Relaxed structures: Ru3Ge

In Ru3Ge, a fraction x of the Ge atoms was replaced by Ga. Every composition used one cell of 8 atoms with 2 of these sites, and the atoms and the lattice relaxed.

Ru3Ge (P63/mmc), relaxed in LDA (VASP):
{"group": "P6_3/mmc", "cell": {"a": 5.41, "c": 4.22}, "sites": [["Ge", "2c", "1/3", "2/3", 0.25], ["Ru", "6h", 0.1689, 0.3378, 0.75]]}

Ru3Ge (P63/mmc), relaxed in MS-B86bl (VASP):
{"group": "P6_3/mmc", "cell": {"a": 5.457, "c": 4.246}, "sites": [["Ge", "2c", "1/3", "2/3", 0.25], ["Ru", "6h", 0.1691, 0.3381, 0.75]]}

Ru3Ge (P63/mmc), relaxed in LAK (VASP):
{"group": "P6_3/mmc", "cell": {"a": 5.538, "c": 4.32}, "sites": [["Ge", "2c", "1/3", "2/3", 0.25], ["Ru", "6h", 0.1698, 0.3396, 0.75]]}

Ru3Ge (P63/mmc), relaxed in HISS (our DFT code):
{"group": "P6_3/mmc", "cell": {"a": 5.412, "c": 4.2}, "sites": [["Ge", "2c", "1/3", "2/3", 0.25], ["Ru", "6h", 0.1704, 0.3408, 0.75]]}

Ru3Ge (P63/mmc), relaxed in rev-vdW-DF2 (CP2K):
{"group": "P6_3/mmc", "cell": {"a": 5.508, "c": 4.301}, "sites": [["Ge", "2c", "1/3", "2/3", 0.25], ["Ru", "6h", 0.1685, 0.3371, 0.75]]}

Ru6GaGe (P-6m2), relaxed in PBEsol (our DFT code):
{"group": "P-6m2", "cell": {"a": 5.415, "c": 4.269}, "sites": [["Ga", "1a", 0, 0, 0], ["Ge", "1d", "1/3", "2/3", 0.5], ["Ru", "3j", 0.0035, 0.5018, 0], ["Ru", "3k", 0.3263, 0.1632, 0.5]]}

Ru6GaGe (P-6m2), relaxed in LDA (VASP):
{"group": "P-6m2", "cell": {"a": 5.386, "c": 4.245}, "sites": [["Ga", "1a", 0, 0, 0], ["Ge", "1d", "1/3", "2/3", 0.5], ["Ru", "3j", 0.0034, 0.5017, 0], ["Ru", "3k", 0.3263, 0.1632, 0.5]]}

Ru6GaGe (P-6m2), relaxed in MS-B86bl (VASP):
{"group": "P-6m2", "cell": {"a": 5.44, "c": 4.274}, "sites": [["Ga", "1a", 0, 0, 0], ["Ge", "1d", "1/3", "2/3", 0.5], ["Ru", "3j", 0.0035, 0.5018, 0], ["Ru", "3k", 0.3262, 0.1631, 0.5]]}

Ru6GaGe (P-6m2), relaxed in LAK (VASP):
{"group": "P-6m2", "cell": {"a": 5.522, "c": 4.346}, "sites": [["Ga", "1a", 0, 0, 0], ["Ge", "1d", "1/3", "2/3", 0.5], ["Ru", "3j", 0.0054, 0.5027, 0], ["Ru", "3k", 0.3238, 0.1619, 0.5]]}

Ru6GaGe (P-6m2), relaxed in HSE06 (our DFT code):
{"group": "P-6m2", "cell": {"a": 5.418, "c": 4.248}, "sites": [["Ga", "1a", 0, 0, 0], ["Ge", "1d", "1/3", "2/3", 0.5], ["Ru", "3j", 0.0051, 0.5026, 0], ["Ru", "3k", 0.323, 0.1615, 0.5]]}

Ru6GaGe (P-6m2), relaxed in HISS (our DFT code):
{"group": "P-6m2", "cell": {"a": 5.389, "c": 4.234}, "sites": [["Ga", "1a", 0, 0, 0], ["Ge", "1d", "1/3", "2/3", 0.5], ["Ru", "3j", 0.0047, 0.5023, 0], ["Ru", "3k", 0.3218, 0.1609, 0.5]]}

Ru6GaGe (P-6m2), relaxed in rev-vdW-DF2 (CP2K):
{"group": "P-6m2", "cell": {"a": 5.479, "c": 4.326}, "sites": [["Ga", "1a", 0, 0, 0], ["Ge", "1d", "1/3", "2/3", 0.5], ["Ru", "3j", 0.0028, 0.5014, 0], ["Ru", "3k", 0.3266, 0.1633, 0.5]]}

Ru3Ga (P63/mmc), relaxed in r2SCAN (our DFT code):
{"group": "P6_3/mmc", "cell": {"a": 5.415, "c": 4.314}, "sites": [["Ga", "2c", "1/3", "2/3", 0.25], ["Ru", "6h", 0.1702, 0.3404, 0.75]]}

Ru3Ga (P63/mmc), relaxed in LDA (VASP):
{"group": "P6_3/mmc", "cell": {"a": 5.361, "c": 4.273}, "sites": [["Ga", "2c", "1/3", "2/3", 0.25], ["Ru", "6h", 0.1697, 0.3395, 0.75]]}

Ru3Ga (P63/mmc), relaxed in MS-B86bl (VASP):
{"group": "P6_3/mmc", "cell": {"a": 5.417, "c": 4.311}, "sites": [["Ga", "2c", "1/3", "2/3", 0.25], ["Ru", "6h", 0.1697, 0.3394, 0.75]]}

Ru3Ga (P63/mmc), relaxed in LAK (VASP):
{"group": "P6_3/mmc", "cell": {"a": 5.501, "c": 4.38}, "sites": [["Ga", "2c", "1/3", "2/3", 0.25], ["Ru", "6h", 0.1709, 0.3418, 0.75]]}

Ru3Ga (P63/mmc), relaxed in HSE06 (our DFT code):
{"group": "P6_3/mmc", "cell": {"a": 5.392, "c": 4.291}, "sites": [["Ga", "2c", "1/3", "2/3", 0.25], ["Ru", "6h", 0.1712, 0.3424, 0.75]]}

Ru3Ga (P63/mmc), relaxed in HISS (our DFT code):
{"group": "P6_3/mmc", "cell": {"a": 5.362, "c": 4.288}, "sites": [["Ga", "2c", "1/3", "2/3", 0.25], ["Ru", "6h", 0.1719, 0.3437, 0.75]]}
